Crystal record: HfIrPd (Cmcm)

This crystal was built from HfIrCu (Cmcm) by replacing Cu by Pd.

The geometry is from r2SCAN (our DFT code, 500 eV cutoff) under symmetry constraints. Values from the hybrid HSE06 (our DFT code) and PBEsol (our DFT code) follow a separate relaxation.

Computing times, on virtual CPUs of a shared AMD EPYC server
Method | k-points | One run
r2SCAN (our DFT code) | 9×9×7 | 69 s on 1 CPU
PBEsol (our DFT code) | 9×9×7 | 43 s on 1 CPU
OFR2 (VASP) | 9×9×7 | not given
r2SCAN+rVV10 (our DFT code) | 9×9×7 | 41 s on 1 CPU
HISS (our DFT code) | 7×7×6 | 1.6 min on 6 CPUs
HSE06 (our DFT code) | 7×7×6 | 1.7 min on 6 CPUs
PBEsol+DMFT (w2dynamics) | 8×8×6 | not given
One run is the wall time to compute the 6-atom cell from scratch, at fixed geometry with those k-points, plus any analysis of its bands, orbitals and charges, which differs between methods. DMFT's k-points and times are for primitive cells, which can have fewer atoms, and one run covers its bands and all the iterations of its loop.

A machine-learned potential finds that this structure, once disturbed, distorts and gains at least 7 meV per atom. HSE06 tends to make a metal's bands too wide and its moments too large, so a GGA is often nearer to measurement. The density of states is a broadened average over interpolated bands, and can be 20% or more from the value at the Fermi level itself.

The crystal is orthorhombic (Cmcm). Its primitive cell in JSON:
{"lattice_angstrom": [[2.2002, -4.3374, 0.0], [2.2002, 4.3374, 0.0], [0.0, 0.0, 5.3013]], "species": ["Pd", "Pd", "Hf", "Hf", "Ir", "Ir"], "fractional": [[0.0, 0.0, 0.0], [0.0, 0.0, 0.5], [0.7019, 0.2981, 0.25], [0.2981, 0.7019, 0.75], [0.3895, 0.6105, 0.25], [0.6105, 0.3895, 0.75]]}

Formation energy (eV/atom): r2SCAN gives −0.785, HSE06 gives −0.863, PBEsol gives −0.724
Volume per atom (Å³): r2SCAN gives 16.86, HSE06 gives 16.83, PBEsol gives 16.59
Bulk modulus (GPa): r2SCAN gives 209, PBEsol gives 214
Density of states at E_F (states/eV per atom): r2SCAN gives 0.53, HSE06 gives 0.41, PBEsol gives 0.55
Shear modulus (GPa): r2SCAN gives 60, PBEsol gives 64
Debye temperature from elasticity (K): r2SCAN gives 257, PBEsol gives 264

It has no band gap in r2SCAN, and the states at the Fermi level are mainly Hf d, Ir d and Pd d. It has none in HISS or HSE06 either. Dynamical mean-field theory (PBEsol+DMFT in w2dynamics; U = 5.1 eV and J = 0.7 eV on Pd d) describes the paramagnet at 600 K. Such results depend on U and J. The paramagnet is a Fermi liquid. It has a mass enhancement of 1.0 and no large unscreened d moment.

At 0 K, PBEsol finds no imaginary vibration at the zone centre. The machine-learned potential SevenNet-0 relaxes the crystal into a higher symmetry, or very nearly so.